Relaxed structures: PbGe2SiO8

A uniaxial stress strained PbGe2SiO8 along [100]. Positive strain is tensile. Indices refer to the conventional cell of the ordered crystal (C2). The atoms and the rest of the lattice relaxed, so that the only stress is the imposed one.

PbGe2SiO8 (C2), -0.5% uniaxial strain along [100], relaxed in PBE (GPAW):
{"group": "C2", "cell": {"a": 7.05, "b": 7.105, "c": 7.776, "beta": 90.22}, "sites": [["Ge", "4c", 0.1736, 0.5008, 0.2248], ["O", "4c", 0.018, 0.3032, 0.2517], ["O", "4c", 0.0365, 0.7041, 0.1762], ["O", "4c", 0.1831, 0.965, 0.9591], ["O", "4c", 0.2235, 0.0133, 0.5654], ["Pb", "2b", 0, 0.1988, 0.5], ["Si", "2a", 0, 0.8282, 0]]}

PbGe2SiO8 (C2), +0.5% uniaxial strain along [100], relaxed in PBE (GPAW):
{"group": "C2", "cell": {"a": 7.12, "b": 7.096, "c": 7.759, "beta": 90.23}, "sites": [["Ge", "4c", 0.1752, 0.5008, 0.2251], ["O", "4c", 0.0206, 0.3034, 0.2517], ["O", "4c", 0.0385, 0.7037, 0.176], ["O", "4c", 0.1811, 0.965, 0.958], ["O", "4c", 0.2227, 0.0141, 0.5648], ["Pb", "2b", 0, 0.198, 0.5], ["Si", "2a", 0, 0.8281, 0]]}

PbGe2SiO8 (C2), +1% uniaxial strain along [100], relaxed in PBE (GPAW):
{"group": "C2", "cell": {"a": 7.156, "b": 7.09, "c": 7.75, "beta": 90.23}, "sites": [["Ge", "4c", 0.176, 0.5008, 0.2251], ["O", "4c", 0.022, 0.3033, 0.2516], ["O", "4c", 0.0394, 0.7035, 0.176], ["O", "4c", 0.1801, 0.9651, 0.9575], ["O", "4c", 0.2224, 0.0145, 0.5646], ["Pb", "2b", 0, 0.1976, 0.5], ["Si", "2a", 0, 0.8281, 0]]}

PbGe2SiO8 (C2), +1% uniaxial strain along [100], other dimensions held, relaxed in PBE (GPAW):
{"group": "C2", "cell": {"a": 7.156, "b": 7.1, "c": 7.768, "beta": 90.23}, "sites": [["Ge", "4c", 0.1765, 0.5008, 0.2252], ["O", "4c", 0.0224, 0.3037, 0.2521], ["O", "4c", 0.0399, 0.7031, 0.1755], ["O", "4c", 0.1798, 0.9644, 0.9571], ["O", "4c", 0.222, 0.0152, 0.565], ["Pb", "2b", 0, 0.1982, 0.5], ["Si", "2a", 0, 0.8275, 0]]}
